Relaxed structures: Ga5NAs4

In Ga5NAs4, every As atom was replaced by P or Sb. Each began in the structure of Ga5NAs4, and the atoms and the lattice relaxed within its symmetry.

Ga5NSb4 (Imm2), unstable to distortion according to a learned potential, relaxed in r2SCAN (VASP):
{"group": "Imm2", "cell": {"a": 4.134, "b": 20.819, "c": 5.714}, "sites": [["Ga", "2a", 0, 0, 0.9096], ["Ga", "4d", 0, 0.2016, 0.0257], ["Ga", "4d", 0, 0.4248, 0.0291], ["N", "2b", 0, 0.5, 0.2356], ["Sb", "4d", 0, 0.0906, 0.2455], ["Sb", "4d", 0, 0.3108, 0.2521]]}

Ga5NSb4 (Imm2), unstable to distortion according to a learned potential, relaxed in PBEsol (VASP):
{"group": "Imm2", "cell": {"a": 4.108, "b": 20.762, "c": 5.682}, "sites": [["Ga", "2a", 0, 0, 0.903], ["Ga", "4d", 0, 0.2018, 0.0292], ["Ga", "4d", 0, 0.4253, 0.0291], ["N", "2b", 0, 0.5, 0.2375], ["Sb", "4d", 0, 0.0899, 0.244], ["Sb", "4d", 0, 0.3116, 0.2525]]}

Ga5NP4 (Imm2), held on the lattice of Ga5NAs4, relaxed in r2SCAN (VASP):
{"group": "Imm2", "cell": {"a": 3.854, "b": 19.377, "c": 5.379}, "sites": [["Ga", "2a", 0, 0, 0.9484], ["Ga", "4d", 0, 0.2004, 0.0131], ["Ga", "4d", 0, 0.4153, 0.0176], ["N", "2b", 0, 0.5, 0.2375], ["P", "4d", 0, 0.0939, 0.2481], ["P", "4d", 0, 0.3058, 0.2533]]}

Ga5NP4 (Imm2), held on the lattice of Ga5NAs4, relaxed in PBEsol (VASP):
{"group": "Imm2", "cell": {"a": 3.846, "b": 19.361, "c": 5.366}, "sites": [["Ga", "2a", 0, 0, 0.9468], ["Ga", "4d", 0, 0.2005, 0.0137], ["Ga", "4d", 0, 0.4156, 0.0179], ["N", "2b", 0, 0.5, 0.2379], ["P", "4d", 0, 0.0938, 0.248], ["P", "4d", 0, 0.3061, 0.253]]}
